Relaxed structures: K2LiAlH6

In K2LiAlH6, one Li atom in 4 was replaced by Na, Cd or Pt. All runs used one cell of 40 atoms, in which the atoms and the lattice relaxed.

K2LiAlH6 (R-3m), relaxed in PBE (VASP):
{"group": "R-3m", "cell": {"a": 5.615, "c": 27.334}, "sites": [["Al", "3a", 0, 0, 0], ["Al", "3b", 0, 0, 0.5], ["H", "18h", 0.0311, 0.5156, 0.7039], ["H", "18h", 0.0456, 0.5228, 0.1273], ["K", "6c", 0, 0, 0.127], ["K", "6c", 0, 0, 0.2868], ["Li", "6c", 0, 0, 0.4081]]}

Na substituting for Li in K2LiAlH6 (R-3m), 1 in 4, relaxed in PBE (VASP):
40
Lattice="-2.8269 4.8963 0 2.8269 4.8963 0 0 -3.2642 -18.6071" pbc="T T T"
H 0 -1.831 -17.734
H -1.586 0.916 -17.734
H 1.586 0.916 -17.734
K 0 3.264 -17.488
Na 0 0 -16.604
K 0 6.528 -14.882
H 0 1.439 -14.847
H -1.581 4.177 -14.847
H 1.581 4.177 -14.847
Al 0 0 -13.813
H 0 -1.401 -12.726
H -1.214 0.701 -12.726
H 1.214 0.701 -12.726
K 0 3.264 -12.738
Li 0 0 -11.303
K 0 6.528 -10.536
H 0 1.79 -10.267
H -1.277 4.001 -10.267
H 1.277 4.001 -10.267
Al 0 3.264 -9.255
H -1.276 2.528 -8.229
H 1.276 2.528 -8.229
H 0 4.737 -8.229
K 0 0 -7.998
Li 0 6.528 -7.222
K 0 3.264 -5.797
H -1.215 5.827 -5.773
H 1.215 5.827 -5.773
H 0 7.931 -5.773
Al 0 6.528 -4.705
K 0 0 -3.629
H -1.614 2.332 -3.622
H 1.614 2.332 -3.622
H 0 5.128 -3.622
Li 0 6.528 -2.198
K 0 3.264 -1.452
H -1.546 5.636 -1.161
H 1.546 5.636 -1.161
H 0 8.313 -1.161
Al 0 0 -0.14

Cd substituting for Li in K2LiAlH6 (R-3m), 1 in 4, relaxed in PBE (VASP):
40
Lattice="-2.8373 4.9144 0 2.8373 4.9144 0 0 -3.2762 -18.7642" pbc="T T T"
H 0 -1.831 -17.863
H -1.586 0.916 -17.863
H 1.586 0.916 -17.863
K 0 3.276 -17.697
Cd 0 0 -16.797
K 0 6.552 -15.024
H 0 1.433 -14.939
H -1.596 4.198 -14.939
H 1.596 4.198 -14.939
Al 0 0 -13.881
H 0 -1.406 -12.796
H -1.218 0.703 -12.796
H 1.218 0.703 -12.796
K 0 3.276 -12.801
Li 0 0 -11.365
K 0 6.552 -10.61
H 0 1.8 -10.327
H -1.279 4.014 -10.327
H 1.279 4.014 -10.327
Al 0 3.276 -9.318
H -1.277 2.539 -8.289
H 1.277 2.539 -8.289
H 0 4.751 -8.289
K 0 0 -8.068
Li 0 6.552 -7.292
K 0 3.276 -5.864
H -1.217 5.85 -5.837
H 1.217 5.85 -5.837
H 0 7.957 -5.837
Al 0 6.552 -4.772
K 0 0 -3.708
H -1.626 2.338 -3.682
H 1.626 2.338 -3.682
H 0 5.153 -3.682
Li 0 6.552 -2.276
K 0 3.276 -1.485
H -1.544 5.661 -1.184
H 1.544 5.661 -1.184
H 0 8.336 -1.184
Al 0 0 -0.197

Pt substituting for Li in K2LiAlH6 (R-3m), 1 in 4, relaxed in PBE (VASP):
40
Lattice="-2.8419 4.9224 0 2.8419 4.9224 0 0 -3.2816 -18.4444" pbc="T T T"
H 0 -1.408 -17.19
H -1.219 0.704 -17.19
H 1.219 0.704 -17.19
K 0 3.282 -17.248
Pt 0 0 -16.176
K 0 6.563 -15.056
H 0 1.44 -15.047
H -1.595 4.203 -15.047
H 1.595 4.203 -15.047
Al 0 0 -13.73
H 0 -1.421 -12.769
H -1.23 0.71 -12.769
H 1.23 0.71 -12.769
K 0 3.282 -12.635
Li 0 0 -11.195
K 0 6.563 -10.431
H 0 1.799 -10.259
H -1.284 4.023 -10.259
H 1.284 4.023 -10.259
Al 0 3.282 -9.211
H -1.284 2.54 -8.214
H 1.284 2.54 -8.214
H 0 4.764 -8.214
K 0 0 -7.913
Li 0 6.563 -7.144
K 0 3.282 -5.717
H -1.213 5.863 -5.736
H 1.213 5.863 -5.736
H 0 7.964 -5.736
Al 0 6.563 -4.648
K 0 0 -3.588
H -1.628 2.342 -3.576
H 1.628 2.342 -3.576
H 0 5.161 -3.576
Li 0 6.563 -2.15
K 0 3.282 -1.24
H -1.563 5.661 -1.05
H 1.563 5.661 -1.05
H 0 8.368 -1.05
Al 0 0 -0.06
